Crystal record: InNaS (R-3m)

This crystal was modelled from InCuO (R-3m; itself made from Cu2O by substitution) by replacing O by S, then replacing Cu by Na.

How was it computed?
r2SCAN: meta-GGA DFT (VASP), gave the structure
PBEsol: plane-wave DFT (Quantum ESPRESSO), relaxed for itself
PET-OMat-S: machine-learned potential, relaxed for itself

Computing times, on virtual CPUs of a shared AMD EPYC server
Method | k-points | One run
r2SCAN (VASP) | 6×6×6 | not given
PBEsol (Quantum ESPRESSO) | 6×6×6 | 12 min on 8 CPUs
HSE06 (VASP) | 3×3×3 | not given
PET-OMat-S | n/a | under 1 s on 1 CPU
One run is the wall time to compute the 12-atom cell from scratch, at fixed geometry with those k-points, plus any analysis of its bands, orbitals and charges, which differs between methods.

A machine-learned potential finds that this structure, once disturbed, distorts and gains at least 389 meV per atom. The formation energy's elemental references include the S8 molecule.

Where are the atoms?
The crystal is trigonal (R-3m). Its primitive cell in POSCAR format:
InNaS
1.0
3.2741 1.8903 8.9037
-3.2741 1.8903 8.9037
0 -3.7806 8.9037
S Na In
4 4 4
Direct
0.8977 0.8977 0.8977
0.5923 0.5923 0.5923
0.4077 0.4077 0.4077
0.1023 0.1023 0.1023
0.5 0 0
0 0.5 0
0 0 0.5
0.5 0.5 0.5
0 0 0
0 0.5 0.5
0.5 0 0.5
0.5 0.5 0

What does the calculation predict?
Formation energy (eV/atom): r2SCAN gives −0.321, PBEsol gives −0.202, PET-OMat-S gives −0.219
Volume per atom (Å³): r2SCAN gives 27.55, PBEsol gives 26.95, PET-OMat-S gives 30.21

It has no band gap in r2SCAN.

What is known of its stability?
At 0 K, PET-OMat-S finds it unstable against strain.